Relaxed structures: BeAl

Hydrostatic pressure was applied to BeAl. The atoms and the lattice relaxed at each pressure.

BeAl (P-6m2), unstable to distortion according to a learned potential, relaxed in rev-vdW-DF2 (VASP):
{"group": "P-6m2", "cell": {"a": 2.73, "c": 3.973}, "sites": [["Al", "1c", "1/3", "2/3", 0], ["Be", "1b", 0, 0, 0.5]]}

BeAl (P-6m2), unstable to distortion according to a learned potential, relaxed in LAK (VASP):
{"group": "P-6m2", "cell": {"a": 2.675, "c": 4.07}, "sites": [["Al", "1c", "1/3", "2/3", 0], ["Be", "1b", 0, 0, 0.5]]}

BeAl (P-6m2), at 4 GPa, relaxed in rev-vdW-DF2 (VASP):
{"group": "P-6m2", "cell": {"a": 2.692, "c": 3.922}, "sites": [["Al", "1c", "1/3", "2/3", 0], ["Be", "1b", 0, 0, 0.5]]}

BeAl (P-6m2), at 4 GPa, relaxed in LAK (VASP):
{"group": "P-6m2", "cell": {"a": 2.65, "c": 3.996}, "sites": [["Al", "1c", "1/3", "2/3", 0], ["Be", "1b", 0, 0, 0.5]]}

BeAl (P-6m2), at 8 GPa, relaxed in rev-vdW-DF2 (VASP):
{"group": "P-6m2", "cell": {"a": 2.659, "c": 3.88}, "sites": [["Al", "1c", "1/3", "2/3", 0], ["Be", "1b", 0, 0, 0.5]]}

BeAl (P-6m2), at 8 GPa, relaxed in LAK (VASP):
{"group": "P-6m2", "cell": {"a": 2.623, "c": 3.951}, "sites": [["Al", "1c", "1/3", "2/3", 0], ["Be", "1b", 0, 0, 0.5]]}

BeAl (P-6m2), at 12 GPa, relaxed in LDA (Quantum ESPRESSO):
{"group": "P-6m2", "cell": {"a": 2.594, "c": 3.813}, "sites": [["Al", "1c", "1/3", "2/3", 0], ["Be", "1b", 0, 0, 0.5]]}

BeAl (P-6m2), at 12 GPa, relaxed in rev-vdW-DF2 (VASP):
{"group": "P-6m2", "cell": {"a": 2.63, "c": 3.843}, "sites": [["Al", "1c", "1/3", "2/3", 0], ["Be", "1b", 0, 0, 0.5]]}

BeAl (P-6m2), at 12 GPa, relaxed in LAK (VASP):
{"group": "P-6m2", "cell": {"a": 2.598, "c": 3.911}, "sites": [["Al", "1c", "1/3", "2/3", 0], ["Be", "1b", 0, 0, 0.5]]}

BeAl (P-6m2), at 16 GPa, relaxed in LDA (Quantum ESPRESSO):
{"group": "P-6m2", "cell": {"a": 2.571, "c": 3.779}, "sites": [["Al", "1c", "1/3", "2/3", 0], ["Be", "1b", 0, 0, 0.5]]}

BeAl (P-6m2), at 16 GPa, relaxed in rev-vdW-DF2 (VASP):
{"group": "P-6m2", "cell": {"a": 2.605, "c": 3.81}, "sites": [["Al", "1c", "1/3", "2/3", 0], ["Be", "1b", 0, 0, 0.5]]}

BeAl (P-6m2), at 16 GPa, relaxed in LAK (VASP):
{"group": "P-6m2", "cell": {"a": 2.576, "c": 3.874}, "sites": [["Al", "1c", "1/3", "2/3", 0], ["Be", "1b", 0, 0, 0.5]]}
